Crystal record: YMo2Ir2 (I4/mmm)

YMo2Ir2 was built from YTa2Ir2 (I4/mmm) by replacing Ta by Mo.

Method
Our DFT code relaxed the cell in r2SCAN, with our DFT code's soft PAW datasets, plane waves to 500 eV, Gaussian smearing of 0.1 eV. A copy was also relaxed with PBEsol (our DFT code).

Computing times, on virtual CPUs of a shared AMD EPYC server
Method | k-points | One run
r2SCAN (our DFT code) | 9×9×9 | 38 s on 1 CPU
PBEsol (our DFT code) | 9×9×9 | 20 s on 1 CPU
rMS-RPBEl (VASP) | 9×9×9 | not given
SCAN (GPAW) | 9×9×9 | not given
HSE06 (our DFT code) | 7×7×7 | 37 s on 4 CPUs
PBEsol+DMFT (w2dynamics) | 10×10×10 | not given
One run is the wall time to compute the 5-atom cell from scratch, at fixed geometry with those k-points, plus any analysis of its bands, orbitals and charges, which differs between methods. DMFT's k-points and times are for primitive cells, which can have fewer atoms, and one run covers its bands and all the iterations of its loop.

A machine-learned potential finds that this structure, once disturbed, distorts and gains at least 32 meV per atom. The plasma energy is the unscreened one, from the bands' slopes on the Fermi surface, which was sampled on a fine grid of its own, and not on the k-mesh. It is not the plasmon's energy, which is shifted by transitions between bands. Among metals that have been measured, Drude fits to optical data mostly come within 10% of such values for simple and noble metals. They are up to about 40% lower for transition metals and their compounds, and lower still for strongly correlated ones. The mean over directions is a root mean square, and can be far from the value in any one direction: here the values in the basal plane and along c differ by a factor of up to 1.7. Spin-orbit coupling can matter with Ir: in tests on metals with 5d elements, it lowered the plasma energy by 5% typically and 17% at most. The product ρλ of resistivity and mean free path follows from the Fermi surface alone, which was sampled on a fine grid of its own, and not on the k-mesh. It assumes one mean free path λ for all electrons, and gives neither ρ nor λ by itself. The smaller it is, the less resistivity a thin film's or wire's surfaces add. As a guide to real films it is rough: among metals that have been measured, fits to resistivity against thickness match it for some, and are larger for most, at times tenfold. The mean over directions is a harmonic one, and can be far from the value in any one direction: here the values in the basal plane and along c differ by a factor of up to 2.3. Spin-orbit coupling can matter with Ir: in tests on W and Pt, it raised ρλ by 10 to 25%.

Structure
The crystal is tetragonal (I4/mmm). Its primitive cell in JSON:
{"lattice_angstrom": [[-4.1757, 0.0, 0.0], [0.0, 4.1757, 0.0], [2.0879, -2.0879, -5.4522]], "species": ["Y", "Mo", "Mo", "Ir", "Ir"], "fractional": [[0.0, 0.0, 0.0], [0.75, 0.25, 0.5], [0.25, 0.75, 0.5], [0.614, 0.614, 0.228], [0.386, 0.386, 0.772]]}

Properties
Property | r2SCAN | PBEsol
Formation energy (eV/atom) | −0.261 | −0.178
Volume per atom (Å³) | 19.01 | 18.60
Drude plasma energy (mean over directions), in eV | 4.21 | 4.25
Resistivity times mean free path, ρλ (mean over directions), in 10⁻¹⁶ Ω m² | 11.1 | 10.6

It has no band gap in r2SCAN, and the states at the Fermi level are mainly Mo d and Ir d. It has none in HSE06 either. SCAN in the program GPAW disagrees on the formation energy, giving −0.391 eV/atom. Dynamical mean-field theory (PBEsol+DMFT in w2dynamics; U = 3.2 eV and J = 0.53 eV on Mo d) describes the paramagnet at 600 K. Such results depend on U and J. The paramagnet is a Fermi liquid. It has a mass enhancement of 1.1 and no large unscreened d moment.

Stability
At 0 K, PBEsol finds it unstable, with imaginary vibration at the zone centre (down to 87i cm⁻¹).